Computed properties of Li2Al2Se3Te (Pm)

Li2Al2Se3Te was derived from In2Ga2Se3Te (Pm; itself made from InSe by substitution) by replacing Ga by Al, then replacing In by Li.

Method
rev-vdW-DF2: plane-wave DFT (VASP), gave the structure
HSE06+D3(BJ): hybrid DFT (VASP), at the rev-vdW-DF2 geometry
r2SCAN+D3(BJ): meta-GGA DFT (GPAW), at the rev-vdW-DF2 geometry

Computing times, on virtual CPUs of a shared Intel Xeon server
Method | k-points | One run
rev-vdW-DF2 (VASP) | 5×9×4 | not given
r2SCAN+D3(BJ) (GPAW) | 5×9×4 | 3.7 min on 4 CPUs
HSE06+D3(BJ) (VASP) | 6×10×4 | not given
One run is the wall time to compute the 8-atom cell from scratch, at fixed geometry with those k-points, plus any analysis of its bands, orbitals and charges, which differs between methods. HSE06+D3(BJ) (VASP) takes its exact exchange from every second k-point along each axis.

An atom moved by 1.8 Å as the cell relaxed, so its bonds may not be those that it was built with. The cell's proportions changed by 53% as it relaxed. A machine-learned potential finds that this structure, once disturbed, distorts and gains at least 30 meV per atom. Spin-orbit coupling is left out of the properties listed below, though the crystal holds Te.

Structure
Monoclinic, Pm (No. 6), with a = 7.027 Å, b = 3.835 Å, c = 7.092 Å, β = 108.4°
Al 1a (0.479, 0, 0.504), 1b (0.215, 1/2, 0.722)
Se 1a (0.133, 0, 0.884), 1a (0.719, 0, 0.344), 1b (0.585, 1/2, 0.787)
Li 1a (0.827, 0, 0.028), 1b (0.520, 1/2, 0.158)
Te 1b (0.176, 1/2, 0.343)

Properties
Property | Method and value
Band gap (eV) | rev-vdW-DF2 gives 0.62, HSE06+D3(BJ) gives 1.29, r2SCAN+D3(BJ) gives 0.95
Formation energy (eV/atom) | rev-vdW-DF2 gives −0.835
Volume per atom (Å³) | rev-vdW-DF2 gives 22.67
Harmonic-mean electron mass (m_e) | r2SCAN+D3(BJ) gives 0.766

In rev-vdW-DF2 the gap is indirect; the valence edge is mainly Se p and Te p; the conduction edge is mainly Al s, Se p and Te p.